Ni4CuAuIn6 (Immm)

This crystal was built from Ni2AuIn3 (Cmmm; itself made from NiIn by substitution) by replacing 50% of the Au by Cu in an ordered pattern.

VASP relaxed the cell in PBE, with PBE PAW potentials (Ni, Cu, In_d, Au), a 500 eV cutoff, Gaussian smearing of 0.1 eV. A copy was also relaxed with the machine-learned potential PET-OMat-S.

Computing times, on virtual CPUs of a shared server
Method | k-points | One run
PBE (VASP) | 6×6×6 | 2.5 min on 8 CPUs
PET-OMat-S | n/a | under 1 s on 1 CPU
One run is the wall time to compute the 12-atom cell from scratch, at fixed geometry with those k-points, plus any analysis of its bands, orbitals and charges, which differs between methods.

The density of states is a broadened average over interpolated bands, and can be 20% or more from the value at the Fermi level itself. The properties listed below are for a state with no moment on Ni. A review of the runs doubts the density of states, as the average over energy may be far from the value at the Fermi level itself, and can even change the other way.

The crystal is orthorhombic (Immm). Its primitive cell in extended XYZ format, in Å:
12
Lattice="0 -5.5245 0 -4.5635 -2.7623 -4.472 4.5635 2.7623 -4.472" pbc="T T T"
Ni 2.334 -1.365 -4.472
Ni -2.334 -4.159 -4.472
Ni -2.334 -6.89 -4.472
Ni 2.334 1.365 -4.472
In 1.696 -2.762 -2.212
In 1.696 -2.762 -6.732
In -1.696 -2.762 -2.212
In -1.696 -2.762 -6.732
In 0 0 0
In 0 0 -4.472
Cu 0 -2.762 0
Au 0 -2.762 -4.472

At 0 K, local-orbital LDA in the program SIESTA finds no imaginary vibration at the zone centre. Its PBE energy of mixing from Ni2AuIn3 and Ni2CuIn3 in the Cmmm structure is +6 meV/atom.

Property | Method and value
Formation energy (eV/atom) | PBE gives −0.162, PET-OMat-S gives −0.152
Volume per atom (Å³) | PBE gives 18.79, PET-OMat-S gives 18.68
Bulk modulus (GPa) | PET-OMat-S gives 95
Density of states within 0.4 eV of E_F (states/eV per atom) | PBE gives 0.48

It has no band gap in PBE.